Relaxed structures: TaVH

Biaxial strain was applied to TaVH in the (001) plane. Positive strain is tensile. Indices refer to the conventional cell of the ordered crystal (Cm). The atoms and the rest of the lattice relaxed, so that the only stress is the imposed one.

TaVH (Cm), -1% biaxial strain in the (001) plane, relaxed in PBEsol (GPAW):
{"group": "Cm", "cell": {"a": 4.552, "b": 3.185, "c": 4.558, "beta": 90.01}, "sites": [["H", "2a", 0.4193, 0.5, 0.9037], ["Ta", "2a", 0.2895, 0.5, 0.3067], ["V", "2a", 0.2912, 0, 0.7896]]}

TaVH (Cm), -2% biaxial strain in the (001) plane, relaxed in PBEsol (GPAW):
{"group": "Cm", "cell": {"a": 4.506, "b": 3.153, "c": 4.613, "beta": 90.18}, "sites": [["H", "2a", 0.4203, 0.5, 0.9085], ["Ta", "2a", 0.2888, 0.5, 0.3048], ["V", "2a", 0.291, 0, 0.7866]]}

TaVH (Cm), -3% biaxial strain in the (001) plane, relaxed in PBEsol (GPAW):
{"group": "Cm", "cell": {"a": 4.46, "b": 3.121, "c": 4.665, "beta": 90.29}, "sites": [["H", "2a", 0.0788, 0, 0.0874], ["Ta", "2a", 0.212, 0, 0.6967], ["V", "2a", 0.2091, 0.5, 0.2159]]}

TaVH (Cm), -3% biaxial strain in the (001) plane, other dimensions held, relaxed in PBEsol (GPAW):
{"group": "Cm", "cell": {"a": 4.46, "b": 3.121, "c": 4.494, "beta": 90.14}, "sites": [["H", "2a", 0.4196, 0.5, 0.0961], ["Ta", "2a", 0.2885, 0.5, 0.6933], ["V", "2a", 0.2919, 0, 0.2106]]}
